Relaxed structures: MoNiSi

In MoNiSi, one Si atom in 8 was replaced by Al, Ge or As. All runs used one cell of 24 atoms, in which the atoms and the lattice relaxed.

MoNiSi (F-43m), spin-polarized, relaxed in PBE (VASP):
{"group": "F-43m", "cell": {"a": 5.604}, "sites": [["Mo", "4c", 0.25, 0.25, 0.25], ["Ni", "4a", 0, 0, 0], ["Si", "4d", 0.25, 0.25, 0.75]]}

MoNiSi (F-43m), spin-polarized, relaxed in r2SCAN (VASP):
{"group": "F-43m", "cell": {"a": 5.579}, "sites": [["Mo", "4c", 0.25, 0.25, 0.25], ["Ni", "4a", 0, 0, 0], ["Si", "4d", 0.25, 0.25, 0.75]]}

Al substituting for Si in MoNiSi (F-43m), 1 in 8, spin-polarized, relaxed in PBE (VASP):
{"group": "F-43m", "cell": {"a": 11.23}, "sites": [["Al", "4d", 0.25, 0.25, 0.75], ["Mo", "4a", 0, 0, 0], ["Mo", "4b", 0, 0, 0.5], ["Mo", "24g", 0.0012, 0.25, 0.25], ["Ni", "16e", 0.1226, 0.1226, 0.6226], ["Ni", "16e", 0.124, 0.124, 0.124], ["Si", "4c", 0.25, 0.25, 0.25], ["Si", "24f", 0, 0, 0.25]]}

Ge substituting for Si in MoNiSi (F-43m), 1 in 8, spin-polarized, relaxed in PBE (VASP):
{"group": "F-43m", "cell": {"a": 11.231}, "sites": [["Ge", "4d", 0.25, 0.25, 0.75], ["Mo", "4a", 0, 0, 0], ["Mo", "4b", 0, 0, 0.5], ["Mo", "24g", 0.0014, 0.25, 0.25], ["Ni", "16e", 0.123, 0.123, 0.623], ["Ni", "16e", 0.1244, 0.1244, 0.1244], ["Si", "4c", 0.25, 0.25, 0.25], ["Si", "24f", 0, 0, 0.2498]]}

As substituting for Si in MoNiSi (F-43m), 1 in 8, spin-polarized, relaxed in PBE (VASP):
{"group": "F-43m", "cell": {"a": 11.237}, "sites": [["As", "4d", 0.25, 0.25, 0.75], ["Mo", "4a", 0, 0, 0], ["Mo", "4b", 0, 0, 0.5], ["Mo", "24g", 0.0029, 0.25, 0.25], ["Ni", "16e", 0.1235, 0.1235, 0.6235], ["Ni", "16e", 0.124, 0.124, 0.124], ["Si", "4c", 0.25, 0.25, 0.25], ["Si", "24f", 0, 0, 0.2499]]}

As substituting for Si in MoNiSi (F-43m), 1 in 8, spin-polarized, relaxed in r2SCAN (VASP):
{"group": "F-43m", "cell": {"a": 11.182}, "sites": [["As", "4d", 0.25, 0.25, 0.75], ["Mo", "4a", 0, 0, 0], ["Mo", "4b", 0, 0, 0.5], ["Mo", "24g", 0.0024, 0.25, 0.25], ["Ni", "16e", 0.1237, 0.1237, 0.6237], ["Ni", "16e", 0.1244, 0.1244, 0.1244], ["Si", "4c", 0.25, 0.25, 0.25], ["Si", "24f", 0, 0, 0.2497]]}
